Crystal record: Pd3IrPt2Ge3 (Pm)

Pd3IrPt2Ge3 was modelled from PdPtGe (Pm; itself made from Pt2Ge by substitution) by replacing 33.3% of the Pt by Ir in an ordered pattern.

Method
The geometry is from PBEsol (VASP, 500 eV cutoff) under symmetry constraints. Values from the machine-learned potential PET-OMat-S follow a separate relaxation.

Computing times, on virtual CPUs of a shared server
Method | k-points | Work | Runs | Total CPU time
PBEsol (VASP) | 5×8×5 | 4 cells of 9 atoms, relaxed | 33 | 99 min
revTPSS (VASP) | 5×8×5 | 3 cells of 9 atoms, relaxed | 14 | 81 min
PET-OMat-S | n/a | 4 cells of 9 atoms, relaxed, some with phonons and elastic constants | 334 | 3.4 min
This crystal was computed as one of a series. A total includes any relaxation, mostly from another method's geometry, and further runs for band edges, spin states, other properties or references, whose cells and meshes can differ.

The density of states is a broadened average over interpolated bands, and can be 20% or more from the value at the Fermi level itself.

Structure
The crystal is monoclinic (Pm). Its primitive cell in POSCAR format:
Pd3IrPt2Ge3
1.0
6.3571 0 0.298
0 3.682 0
-2.9199 0 5.6466
Ge Pd Ir Pt
3 3 1 2
Direct
0.6639 0 0.3561
0.3623 0 0.6692
0.9996 0.5 0.9976
0.3912 0.5 0.9712
0.9579 0.5 0.3823
0.7395 0 0.0128
0.6187 0.5 0.6183
0.2526 0 0.2565
0.0143 0 0.736

Properties
Method | Formation energy (eV/atom) | Volume per atom (Å³) | Bulk modulus (GPa) | Density of states within 0.4 eV of E_F (states/eV per atom)
PBEsol | −0.402 | 15.04 | n/a | 0.35
PET-OMat-S | −0.387 | 15.62 | 170 | n/a

It has no band gap in PBEsol.

Stability
At 0 K, PET-OMat-S finds no imaginary vibration in a supercell of 72 atoms. Its PBEsol energy of mixing from PdPtGe and PdIrGe in the Pm structure is +11 meV/atom.